Relaxed structures: NbWS4

Sheets with different numbers of layers were taken from layered NbWS4, stacked as in the bulk. Each sheet stands free in vacuum, and its atoms and in-plane lattice relaxed.

NbWS4 (Pm), relaxed in PBE+D3(BJ) (VASP):
{"group": "Pm", "cell": {"a": 6.198, "b": 3.227, "c": 11.057, "beta": 104.73}, "sites": [["Nb", "1a", 0.0081, 0, 0.0062], ["Nb", "1b", 0.7448, 0.5, 0.743], ["S", "1a", 0.0556, 0, 0.7906], ["S", "1a", 0.1162, 0, 0.3764], ["S", "1a", 0.5526, 0, 0.2891], ["S", "1a", 0.6188, 0, 0.8783], ["S", "1b", 0.3149, 0.5, 0.0445], ["S", "1b", 0.357, 0.5, 0.6207], ["S", "1b", 0.7989, 0.5, 0.5317], ["S", "1b", 0.8683, 0.5, 0.1336], ["W", "1a", 0.4985, 0, 0.497], ["W", "1b", 0.2531, 0.5, 0.2515]]}

A sheet of NbWS4 (Pm), 1 layer, relaxed in PBE+D3(BJ) (VASP):
12
Lattice="3.2328 0 0 0 11.2433 0 0 0 16.1652" pbc="T T F"
S 0 1.866 6.531
S 1.616 4.591 6.506
S 0 7.513 6.541
S 1.616 10.379 6.5
W 1.616 0.955 8.086
W 0 3.711 8.086
Nb 1.616 6.457 8.086
Nb 0 9.444 8.086
S 0 1.866 9.64
S 0 7.513 9.63
S 1.616 4.591 9.665
S 1.616 10.379 9.672

A sheet of NbWS4 (Pm), 2 layers, relaxed in PBE+D3(BJ) (VASP):
24
Lattice="3.2296 0 0 0 11.229 0 0 0 22.0749" pbc="T T F"
S 0 1.858 6.523
S 1.615 4.582 6.497
S 0 7.497 6.519
S 1.615 10.36 6.483
W 1.615 0.947 8.08
W 0 3.703 8.08
Nb 1.615 6.455 8.074
Nb 0 9.425 8.074
S 0 1.859 9.624
S 1.615 4.592 9.646
S 0 7.497 9.614
S 1.615 10.352 9.654
S 1.615 2.719 12.438
S 1.615 8.486 12.425
S 0 5.625 12.463
S 0 11.22 12.457
W 0 1.832 14.003
Nb 1.615 4.588 14.008
Nb 0 7.556 14.007
W 1.615 10.309 14.003
S 1.615 2.714 15.585
S 0 5.63 15.56
S 1.615 8.493 15.594
S 0 11.219 15.561
